Crystal record: Li3SbSSe3 (R3m)

This crystal was modelled from Li3TaSSe3 (R3m) by replacing Ta by Sb.

Structure relaxed by PBEsol in the program VASP. Relaxed separately: the hybrid HSE06 (VASP) and the machine-learned potential SevenNet-0.

Computing times, on virtual CPUs of a shared Intel Xeon server
Method | k-points | One run
PBEsol (VASP) | 4×4×4 | not given
r2SCAN (GPAW) | 4×4×4 | 1.9 min on 2 CPUs
HSE06 (VASP) | 3×3×3 | not given
r2SCAN0 (VASP) | 3×3×3 | not given
SevenNet-0 | n/a | under 1 s on 1 CPU
One run is the wall time to compute the 8-atom cell from scratch, at fixed geometry with those k-points, plus any analysis of its bands, orbitals and charges, which differs between methods. Semilocal runs correct the energies, forces and stresses of HSE06 (VASP) and r2SCAN0 (VASP) for a coarse k-mesh, and a single run's time leaves them out.

Spin-orbit coupling is left out of the properties listed below, though the crystal holds Sb. The formation energy's elemental references include the S8 molecule. The HSE06 k-mesh is coarse, which can put its gap about 0.05 eV off.

Band gap (eV): PBEsol gives 1.85, HSE06 gives 3.07
Formation energy (eV/atom): PBEsol gives −0.695, HSE06 gives −0.846, SevenNet-0 gives −0.740
Volume per atom (Å³): PBEsol gives 30.37, HSE06 gives 31.47, SevenNet-0 gives 31.96
Mean static permittivity: PBEsol gives 4.9

In PBEsol the gap is direct; the valence edge is mainly Se p; the conduction edge is mainly Se p and Sb s. r2SCAN0 typically makes a semiconductor's gap 0.7 eV too wide. The hybrid r2SCAN0 in the program VASP disagrees on the band gap, giving 4.04 eV. MS-B86bl in the program VASP has no result, as its relaxation didn't settle in 14 steps.

At 0 K, PBEsol finds no imaginary vibration at the zone centre.

The crystal is trigonal (R3m). Its primitive cell in JSON:
{"lattice_angstrom": [[4.3427, 2.5073, 3.7188], [-4.3427, 2.5073, 3.7188], [0.0, -5.0145, 3.7188]], "species": ["Li", "Li", "Li", "S", "Se", "Se", "Se", "Sb"], "fractional": [[0.1637, 0.6748, 0.1637], [0.1637, 0.1637, 0.6748], [0.6748, 0.1637, 0.1637], [0.961, 0.961, 0.961], [0.398, 0.9295, 0.398], [0.398, 0.398, 0.9295], [0.9295, 0.398, 0.398], [0.1721, 0.1721, 0.1721]]}